Tetragonal Mg5La4Y from first principles

The starting structure is a calculated one from the Alexandria database (agm003640402).

How was it computed?
The geometry is from r2SCAN (our DFT code, 500 eV cutoff) under symmetry constraints. Single-point runs followed with the hybrid HSE06 (our DFT code). Values from PBEsol (our DFT code) and the machine-learned potential PET-OMat-S follow a separate relaxation.

Computing times, on virtual CPUs of a shared AMD EPYC server
Method | k-points | One run
r2SCAN (our DFT code) | 8×8×2 | 59 s on 1 CPU
r2SCAN (VASP) | 8×8×2 | not given
PBEsol (our DFT code) | 8×8×2 | 37 s on 1 CPU
r2SCAN+SOC (our DFT code) | 8×8×2 | 64 s on 2 CPUs
HSE06 (our DFT code) | 8×8×2 | 56 s on 6 CPUs
PET-OMat-S | n/a | under 1 s on 1 CPU
One run is the wall time to compute the 10-atom cell from scratch, at fixed geometry with those k-points, plus any analysis of its bands, orbitals and charges, which differs between methods.

HSE06 tends to make a metal's bands too wide and its moments too large, so a GGA is often nearer to measurement. The density of states is a broadened average over interpolated bands, and can be 20% or more from the value at the Fermi level itself.

Where are the atoms?
The crystal is tetragonal (P4/mmm). Its primitive cell in extended XYZ format, in Å:
10
Lattice="3.9398 0 0 0 3.9398 0 0 0 19.8135" pbc="T T T"
Mg 1.97 1.97 9.907
Mg 1.97 1.97 1.798
Mg 1.97 1.97 18.015
Mg 1.97 1.97 5.873
Mg 1.97 1.97 13.941
Y 0 0 0
La 0 0 3.859
La 0 0 15.954
La 0 0 7.872
La 0 0 11.941

What does the calculation predict?
Property | Method and value
Formation energy (eV/atom) | r2SCAN gives −0.121, PBEsol gives −0.089, PET-OMat-S gives −0.110
Volume per atom (Å³) | r2SCAN gives 30.75, PBEsol gives 29.19, PET-OMat-S gives 30.42
Bulk modulus (GPa) | PBEsol gives 38, PET-OMat-S gives 34
Density of states at E_F (states/eV per atom) | r2SCAN gives 1.08, HSE06 gives 0.93, PBEsol gives 1.05
Shear modulus (GPa) | PBEsol gives 22, PET-OMat-S gives 16
Highest phonon at Γ (cm⁻¹) | PBEsol gives 213, PET-OMat-S gives 205

It has no band gap in r2SCAN. It has none in HSE06 either.

What is known of its stability?
At 0 K, PBEsol finds no imaginary vibration at the zone centre.